Relaxed structures: Ta4Ni3

In Ta4Ni3, every Ta atom was replaced by Ti, Mo or W. Each began in the structure of Ta4Ni3, and the atoms and the lattice relaxed within its symmetry.

Ta4Ni3 (P6/mmm), relaxed in vdW-DF3-opt1 (Quantum ESPRESSO):
{"group": "P6/mmm", "cell": {"a": 4.842, "c": 4.962}, "sites": [["Ni", "3g", 0, 0.5, 0.5], ["Ta", "2c", "1/3", "2/3", 0], ["Ta", "2e", 0, 0, 0.2469]]}

Ti4Ni3 (P6/mmm), relaxed in vdW-DF3-opt1 (Quantum ESPRESSO):
{"group": "P6/mmm", "cell": {"a": 4.777, "c": 4.717}, "sites": [["Ni", "3g", 0, 0.5, 0.5], ["Ti", "2c", "1/3", "2/3", 0], ["Ti", "2e", 0, 0, 0.2472]]}

Mo4Ni3 (P6/mmm), relaxed in vdW-DF3-opt1 (Quantum ESPRESSO):
{"group": "P6/mmm", "cell": {"a": 4.717, "c": 4.781}, "sites": [["Mo", "2c", "1/3", "2/3", 0], ["Mo", "2e", 0, 0, 0.2395], ["Ni", "3g", 0, 0.5, 0.5]]}

W4Ni3 (P6/mmm), relaxed in vdW-DF3-opt1 (Quantum ESPRESSO):
{"group": "P6/mmm", "cell": {"a": 4.717, "c": 4.854}, "sites": [["Ni", "3g", 0, 0.5, 0.5], ["W", "2c", "1/3", "2/3", 0], ["W", "2e", 0, 0, 0.2448]]}

W4Ni3 (P6/mmm), held on the lattice of Ta4Ni3, relaxed in r2SCAN (our DFT code):
{"group": "P6/mmm", "cell": {"a": 4.863, "c": 4.974}, "sites": [["Ni", "3g", 0, 0.5, 0.5], ["W", "2c", "1/3", "2/3", 0], ["W", "2e", 0, 0, 0.2447]]}

W4Ni3 (P6/mmm), held on the lattice of Ta4Ni3, relaxed in PBEsol (our DFT code):
{"group": "P6/mmm", "cell": {"a": 4.837, "c": 4.955}, "sites": [["Ni", "3g", 0, 0.5, 0.5], ["W", "2c", "1/3", "2/3", 0], ["W", "2e", 0, 0, 0.2446]]}

W4Ni3 (P6/mmm), held on the lattice of Ta4Ni3, relaxed in vdW-DF3-opt1 (Quantum ESPRESSO):
{"group": "P6/mmm", "cell": {"a": 4.842, "c": 4.962}, "sites": [["Ni", "3g", 0, 0.5, 0.5], ["W", "2c", "1/3", "2/3", 0], ["W", "2e", 0, 0, 0.2446]]}
